Tetragonal WSnS4 from first principles

The starting structure is that of SnS2 (I-42d), with 1/2 of the Sn replaced by W in one ordered arrangement.

Structure relaxed by PBE in the program VASP. Relaxed separately: the machine-learned potential MACE-MPA-0.

Computing times, on virtual CPUs of a shared server
Method | k-points | One run
PBE (VASP) | 9×9×9 | 3 min on 2 CPUs
r2SCAN+rVV10 (VASP) | 9×9×9 | 8.7 min on 8 CPUs
MACE-MPA-0 | n/a | under 1 s on 1 CPU
One run is the wall time to compute the 6-atom cell from scratch, at fixed geometry with those k-points, plus any analysis of its bands, orbitals and charges, which differs between methods.

A machine-learned potential finds that this structure, once disturbed, distorts and gains at least 54 meV per atom. Spin-orbit coupling is left out of the properties listed below, though the crystal holds W. The formation energy's elemental references include the S8 molecule.

{"space_group": "I-4 (No. 82)", "abc_angstrom": [6.089, 6.089, 10.784], "angles": [90, 90, 90], "sites": [["S", "8g", 0.2298, 0.1924, 0.1162], ["Sn", "2c", 0, 0.5, 0.25], ["W", "2a", 0, 0, 0]]}

Sn has 4 S at 2.75 Å; W has 4 S at 2.21 Å.

At 0 K, MACE-MPA-0 finds it unstable, with imaginary vibration at the zone centre (down to 32i cm⁻¹).

Band gap (eV): PBE gives 0.79
Formation energy (eV/atom): PBE gives −0.345, MACE-MPA-0 gives −0.341
Volume per atom (Å³): PBE gives 33.32, MACE-MPA-0 gives 31.78
Harmonic-mean hole mass (m_e): PBE gives 0.71

In PBE the gap is indirect; the valence edge is mainly S p; the conduction edge is mainly W d and Sn p. Local-orbital PBEsol in the program SIESTA disagrees on the volume per atom, giving 27.24 Å³.